Relaxed structures: Hf4AlN3

The amount of C in Hf4AlN3 was varied, by putting it in place of one N atom (site 1 of 2) in cells of 48 and 16 atoms. In each cell the atoms and the lattice relaxed.

C substituting for N (site 1 of 2) in Hf4AlN3 (P63/mmc), 5.56% C, relaxed in PBEsol (VASP):
{"group": "P31m", "cell": {"a": 5.488, "c": 24.622}, "sites": [["Al", "1a", 0, 0, 0.2503], ["Al", "2b", "1/3", "2/3", 0.2503], ["Al", "3c", 0, 0.6682, 0.7494], ["C", "1a", 0, 0, 0.8938], ["Hf", "1a", 0, 0, 0.0551], ["Hf", "1a", 0, 0, 0.4454], ["Hf", "2b", "1/3", "2/3", 0.0548], ["Hf", "2b", "1/3", "2/3", 0.4454], ["Hf", "3c", 0, 0.3333, 0.1577], ["Hf", "3c", 0, 0.3333, 0.343], ["Hf", "3c", 0, 0.3334, 0.6565], ["Hf", "3c", 0, 0.335, 0.8426], ["Hf", "3c", 0, 0.6666, 0.5542], ["Hf", "3c", 0, 0.669, 0.9456], ["N", "1a", 0, 0, 0.605], ["N", "2b", "1/3", "2/3", 0.605], ["N", "2b", "1/3", "2/3", 0.8946], ["N", "3c", 0, 0.3329, 0.0011], ["N", "3c", 0, 0.3334, 0.4997], ["N", "3c", 0, 0.6664, 0.1055], ["N", "3c", 0, 0.6667, 0.3947]]}

C substituting for N (site 1 of 2) in Hf4AlN3 (P63/mmc), 16.7% C, relaxed in PBEsol (VASP):
16
Lattice="-1.5897 2.7534 0 -1.5897 -2.7534 0 0 0 24.6478" pbc="T T T"
Hf -1.59 -0.918 1.332
C -1.59 0.918 2.619
Hf 0 0 3.879
Al -1.59 -0.918 6.194
Hf 0 0 8.495
N -1.59 0.918 9.752
Hf -1.59 -0.918 10.998
N 0 0 12.341
Hf -1.59 0.918 13.675
N -1.59 -0.918 14.919
Hf 0 0 16.192
Al -1.59 0.918 18.474
Hf 0 0 20.739
N -1.59 -0.918 22.037
Hf -1.59 0.918 23.287
N 0 0 24.572
